Relaxed structures: WMoS4

Biaxial strain was applied to a sheet of WMoS4 in its plane. Positive strain is tensile. Only the atoms relaxed in the strained cells.

A sheet of WMoS4, relaxed in optB88-vdW (SIESTA):
6
Lattice="5.5447 0 0 0 3.2014 0 0 0 16.1355" pbc="T T F"
S 3.7 0 6.482
S 0.921 1.601 6.485
W 5.538 0 8.067
Mo 2.778 1.601 8.067
S 0.921 1.601 9.649
S 3.7 0 9.652

A sheet of WMoS4, +1% biaxial strain in its plane, relaxed in PBEsol (GPAW):
6
Lattice="5.4995 0 0 0 3.1751 0 0 0 16.1355" pbc="T T F"
S 3.667 0 6.515
S 0.916 1.588 6.515
W 5.494 0 8.067
Mo 2.755 1.588 8.067
S 3.667 0 9.62
S 0.916 1.588 9.62

A sheet of WMoS4, +2% biaxial strain in its plane, relaxed in PBEsol (GPAW):
6
Lattice="5.5539 0 0 0 3.2065 0 0 0 16.1355" pbc="T T F"
S 3.705 0 6.525
S 0.924 1.603 6.526
W 5.548 0 8.067
Mo 2.782 1.603 8.067
S 3.705 0 9.609
S 0.924 1.603 9.609

A sheet of WMoS4, +4% biaxial strain in its plane, relaxed in PBEsol (GPAW):
6
Lattice="5.6628 0 0 0 3.2694 0 0 0 16.1355" pbc="T T F"
S 3.78 0 6.545
S 0.94 1.635 6.546
W 5.656 0 8.067
Mo 2.838 1.635 8.067
S 3.78 0 9.589
S 0.94 1.635 9.588

A sheet of WMoS4, +4% biaxial strain in its plane, relaxed in LDA (VASP):
6
Lattice="5.6301 0 0 0 3.2506 0 0 0 16.1355" pbc="T T F"
S 3.755 0 6.552
S 0.936 1.625 6.551
W 5.624 0 8.067
Mo 2.82 1.625 8.067
S 3.755 0 9.583
S 0.936 1.625 9.583

A sheet of WMoS4, +4% biaxial strain in its plane, relaxed in r2SCAN (GPAW):
6
Lattice="5.7357 0 0 0 3.3109 0 0 0 16.1355" pbc="T T F"
S 3.833 0 6.549
S 0.947 1.655 6.553
W 5.726 0 8.067
Mo 2.877 1.655 8.067
S 3.833 0 9.586
S 0.947 1.655 9.582

A sheet of WMoS4, +4% biaxial strain in its plane, relaxed in optB88-vdW (SIESTA):
6
Lattice="5.7668 0 0 0 3.3294 0 0 0 16.1355" pbc="T T F"
S 3.853 0 6.522
S 0.953 1.665 6.526
W 5.758 0 8.067
Mo 2.892 1.665 8.067
S 3.853 0 9.612
S 0.953 1.665 9.608
